Relaxed structures: CdHgSSe

Films of CdHgSSe with (11-20) faces were cut to different thicknesses. Each has the bulk's composition, and bare surfaces. Indices refer to the conventional cell of the ordered crystal (P3m1). The in-plane lattice was held at the bulk's, and all atoms relaxed.

The (11-20) surface of CdHgSSe (P3m1), 4.3 Å film, relaxed in PBE:
8
Lattice="7.0469 0 0 0 7.46 0 0 0 15.1535" pbc="T T F"
Se 4.528 6.144 6.199
S 0.999 3.815 6.454
Cd 6.933 5.918 7.203
Hg 3.368 4.016 7.282
Hg 3.368 0.286 7.871
Cd 6.933 2.188 7.95
S 0.999 0.085 8.7
Se 4.528 2.414 8.954

The (11-20) surface of CdHgSSe (P3m1), 6.5 Å film, relaxed in PBE:
12
Lattice="7.0469 0 0 0 7.46 0 0 0 17.3071" pbc="T T F"
Se 4.473 6.419 6.269
S 0.897 3.567 6.469
Hg 3.252 4.212 6.851
Cd 6.9 5.773 6.952
Cd 0.201 2.381 8.654
Se 4.505 2.575 8.654
S 0.966 7.343 8.654
Hg 3.719 7.44 8.654
Cd 6.9 5.773 10.356
Hg 3.252 4.212 10.456
S 0.897 3.567 10.838
Se 4.473 6.419 11.038

The (11-20) surface of CdHgSSe (P3m1), 8.6 Å film, relaxed in PBE:
16
Lattice="7.0469 0 0 0 7.46 0 0 0 19.4606" pbc="T T F"
Se 4.468 6.342 6.192
S 0.882 3.646 6.49
Hg 3.257 4.178 6.966
Cd 6.857 5.814 7.086
Hg 3.579 7.453 8.44
Cd 0.155 2.42 8.586
Se 4.477 2.528 8.701
S 0.932 7.406 8.703
S 0.932 3.676 10.758
Se 4.477 6.258 10.759
Cd 0.155 6.15 10.874
Hg 3.579 3.723 11.02
Cd 6.857 2.084 12.374
Hg 3.257 0.448 12.495
S 0.882 7.376 12.97
Se 4.468 2.612 13.269
